Relaxed structures: Ge2SnS2Te

In Ge2SnS2Te, every Sn atom was replaced by Mg, Zn, Cd or Hg. Each began in the structure of Ge2SnS2Te, and the atoms and the lattice relaxed within its symmetry.

Ge2MgS2Te (P-3m1), unstable to distortion according to a learned potential, relaxed in PBEsol (VASP):
{"group": "P-3m1", "cell": {"a": 3.904, "c": 9.503}, "sites": [["Ge", "2d", "1/3", "2/3", 0.3089], ["Mg", "1a", 0, 0, 0], ["S", "2d", "1/3", "2/3", 0.8514], ["Te", "1b", 0, 0, 0.5]]}

Ge2ZnS2Te (P-3m1), unstable to distortion according to a learned potential, relaxed in PBEsol (VASP):
{"group": "P-3m1", "cell": {"a": 3.859, "c": 9.325}, "sites": [["Ge", "2d", "1/3", "2/3", 0.304], ["S", "2d", "1/3", "2/3", 0.8574], ["Te", "1b", 0, 0, 0.5], ["Zn", "1a", 0, 0, 0]]}

Ge2CdS2Te (P-3m1), unstable to distortion according to a learned potential, relaxed in PBEsol (VASP):
{"group": "P-3m1", "cell": {"a": 3.955, "c": 9.519}, "sites": [["Cd", "1a", 0, 0, 0], ["Ge", "2d", "1/3", "2/3", 0.3111], ["S", "2d", "1/3", "2/3", 0.8419], ["Te", "1b", 0, 0, 0.5]]}

Ge2HgS2Te (P-3m1), unstable to distortion according to a learned potential, relaxed in PBEsol (VASP):
{"group": "P-3m1", "cell": {"a": 3.96, "c": 9.527}, "sites": [["Ge", "2d", "1/3", "2/3", 0.3105], ["Hg", "1a", 0, 0, 0], ["S", "2d", "1/3", "2/3", 0.8344], ["Te", "1b", 0, 0, 0.5]]}

Ge2ZnS2Te (P-3m1), held on the lattice of Ge2SnS2Te, relaxed in r2SCAN (VASP):
{"group": "P-3m1", "cell": {"a": 4.059, "c": 9.871}, "sites": [["Ge", "2d", "1/3", "2/3", 0.3066], ["S", "2d", "1/3", "2/3", 0.8569], ["Te", "1b", 0, 0, 0.5], ["Zn", "1a", 0, 0, 0]]}

Ge2ZnS2Te (P-3m1), held on the lattice of Ge2SnS2Te, relaxed in PBEsol (VASP):
{"group": "P-3m1", "cell": {"a": 4.015, "c": 9.762}, "sites": [["Ge", "2d", "1/3", "2/3", 0.3051], ["S", "2d", "1/3", "2/3", 0.8568], ["Te", "1b", 0, 0, 0.5], ["Zn", "1a", 0, 0, 0]]}
